Relaxed structures: Zr2Ta2Rh

Films of Zr2Ta2Rh with (110) faces were cut to different thicknesses. Each has the bulk's composition, and bare surfaces. Indices refer to the conventional cell of the ordered crystal (I4/mmm). The in-plane lattice was held at the bulk's, and all atoms relaxed.

Zr2Ta2Rh (I4/mmm), relaxed in PBEsol:
{"group": "I4/mmm", "cell": {"a": 3.309, "c": 16.62}, "sites": [["Rh", "2a", 0, 0, 0], ["Ta", "4e", 0, 0, 0.2048], ["Zr", "4e", 0, 0, 0.4036]]}

Zr2Ta2Rh (I4/mmm), relaxed in r2SCAN+D3(BJ)+SOC:
{"group": "I4/mmm", "cell": {"a": 3.313, "c": 16.756}, "sites": [["Rh", "2a", 0, 0, 0], ["Ta", "4e", 0, 0, 0.2046], ["Zr", "4e", 0, 0, 0.4036]]}

The (110) surface of Zr2Ta2Rh (I4/mmm), 4.7 Å film, relaxed in r2SCAN:
10
Lattice="8.7359 0.011 0 -1.2776 4.5377 0 0 0 15.3398" pbc="T T F"
Zr 1.564 0.44 6.471
Zr 5.894 4.108 6.471
Ta 4.751 1.338 6.623
Ta 2.707 3.211 6.623
Rh -0.639 2.269 6.782
Rh 0 0 8.558
Ta 3.346 0.942 8.717
Ta 4.112 3.607 8.717
Zr 6.533 1.839 8.869
Zr 0.926 2.709 8.869

The (110) surface of Zr2Ta2Rh (I4/mmm), 4.7 Å film, relaxed in PBEsol:
10
Lattice="8.6333 0.0001 0 -1.2682 4.5043 0 0 0 15.3398" pbc="T T F"
Zr 1.551 0.437 6.474
Zr 5.814 4.068 6.474
Ta 4.702 1.324 6.626
Ta 2.663 3.181 6.626
Rh -0.634 2.252 6.79
Rh 0 0 8.55
Ta 3.297 0.928 8.713
Ta 4.068 3.576 8.713
Zr 6.448 1.816 8.866
Zr 0.917 2.689 8.866

The (110) surface of Zr2Ta2Rh (I4/mmm), 4.7 Å film, relaxed in r2SCAN+D3(BJ)+SOC:
10
Lattice="8.6994 0.0157 0 -1.2698 4.5099 0 0 0 15.3398" pbc="T T F"
Zr 1.559 0.439 6.456
Zr 5.871 4.087 6.456
Ta 4.74 1.335 6.622
Ta 2.69 3.191 6.622
Rh -0.635 2.255 6.779
Rh 0 0 8.56
Ta 3.325 0.936 8.718
Ta 4.105 3.59 8.718
Zr 6.506 1.832 8.883
Zr 0.924 2.694 8.883

The (110) surface of Zr2Ta2Rh (I4/mmm), 7.0 Å film, relaxed in r2SCAN:
15
Lattice="8.7359 0.011 0 -1.2776 4.5377 0 0 0 17.6796" pbc="T T F"
Zr 1.555 0.438 6.493
Zr 5.903 4.111 6.493
Ta 4.728 1.331 6.566
Ta 2.73 3.217 6.566
Rh -0.639 2.269 6.71
Rh 0 0 8.84
Ta 3.309 0.932 8.84
Zr 6.519 1.836 8.84
Zr 0.939 2.713 8.84
Ta 4.149 3.617 8.84
Rh -0.639 2.269 10.969
Ta 4.728 1.331 11.114
Ta 2.73 3.217 11.114
Zr 1.555 0.438 11.186
Zr 5.903 4.111 11.186

The (110) surface of Zr2Ta2Rh (I4/mmm), 7.0 Å film, relaxed in PBEsol:
15
Lattice="8.6333 0.0001 0 -1.2682 4.5043 0 0 0 17.6796" pbc="T T F"
Zr 1.539 0.433 6.514
Zr 5.826 4.071 6.514
Ta 4.68 1.318 6.58
Ta 2.685 3.187 6.58
Rh -0.634 2.252 6.714
Rh 0 0 8.84
Ta 3.266 0.92 8.84
Zr 6.44 1.813 8.84
Zr 0.925 2.691 8.84
Ta 4.099 3.585 8.84
Rh -0.634 2.252 10.965
Ta 4.68 1.318 11.1
Ta 2.685 3.187 11.1
Zr 1.539 0.433 11.166
Zr 5.826 4.071 11.166

The (110) surface of Zr2Ta2Rh (I4/mmm), 7.0 Å film, relaxed in r2SCAN+D3(BJ)+SOC:
15
Lattice="8.6994 0.0157 0 -1.2698 4.5099 0 0 0 17.6796" pbc="T T F"
Zr 1.55 0.436 6.482
Zr 5.879 4.089 6.482
Ta 4.714 1.327 6.565
Ta 2.715 3.198 6.565
Rh -0.635 2.255 6.703
Rh 0 0 8.84
Ta 3.292 0.927 8.84
Zr 6.496 1.829 8.84
Zr 0.934 2.697 8.84
Ta 4.138 3.599 8.84
Rh -0.635 2.255 10.976
Ta 4.714 1.327 11.115
Ta 2.715 3.198 11.115
Zr 1.55 0.436 11.198
Zr 5.879 4.089 11.198

The (110) surface of Zr2Ta2Rh (I4/mmm), 9.4 Å film, relaxed in r2SCAN:
20
Lattice="8.7359 0.011 0 -1.2776 4.5377 0 0 0 20.0193" pbc="T T F"
Zr 1.559 0.439 6.467
Zr 5.9 4.11 6.467
Ta 4.72 1.329 6.599
Ta 2.739 3.22 6.599
Rh -0.639 2.269 6.677
Rh 0 0 8.751
Ta 3.307 0.931 8.838
Zr 6.542 1.842 8.826
Zr 0.916 2.707 8.826
Ta 4.151 3.618 8.838
Zr 1.555 0.438 11.193
Ta 4.79 1.349 11.181
Ta 2.668 3.2 11.181
Zr 5.903 4.111 11.193
Rh -0.639 2.269 11.268
Rh 0 0 13.342
Ta 3.377 0.951 13.42
Ta 4.081 3.598 13.42
Zr 6.539 1.841 13.553
Zr 0.92 2.708 13.553

The (110) surface of Zr2Ta2Rh (I4/mmm), 9.4 Å film, relaxed in PBEsol:
20
Lattice="8.6333 0.0001 0 -1.2682 4.5043 0 0 0 20.0193" pbc="T T F"
Zr 1.544 0.435 6.492
Zr 5.821 4.07 6.492
Ta 4.678 1.317 6.624
Ta 2.687 3.187 6.624
Rh -0.634 2.252 6.693
Rh 0 0 8.752
Ta 3.262 0.918 8.847
Zr 6.463 1.82 8.837
Zr 0.902 2.685 8.837
Ta 4.103 3.586 8.847
Zr 1.536 0.432 11.182
Ta 4.737 1.334 11.172
Ta 2.628 3.171 11.172
Zr 5.829 4.072 11.182
Rh -0.634 2.252 11.268
Rh 0 0 13.326
Ta 3.321 0.935 13.395
Ta 4.044 3.569 13.395
Zr 6.455 1.818 13.528
Zr 0.91 2.687 13.528

The (110) surface of Zr2Ta2Rh (I4/mmm), 9.4 Å film, relaxed in r2SCAN+D3(BJ)+SOC:
20
Lattice="8.6994 0.0157 0 -1.2698 4.5099 0 0 0 20.0193" pbc="T T F"
Zr 1.553 0.437 6.461
Zr 5.877 4.088 6.461
Ta 4.71 1.326 6.605
Ta 2.72 3.2 6.605
Rh -0.635 2.255 6.677
Rh 0 0 8.757
Ta 3.29 0.926 8.839
Zr 6.517 1.835 8.831
Zr 0.913 2.691 8.831
Ta 4.14 3.599 8.839
Zr 1.548 0.436 11.188
Ta 4.775 1.344 11.181
Ta 2.655 3.181 11.181
Zr 5.882 4.09 11.188
Rh -0.635 2.255 11.262
Rh 0 0 13.343
Ta 3.355 0.945 13.415
Ta 4.075 3.581 13.415
Zr 6.512 1.833 13.558
Zr 0.918 2.692 13.558
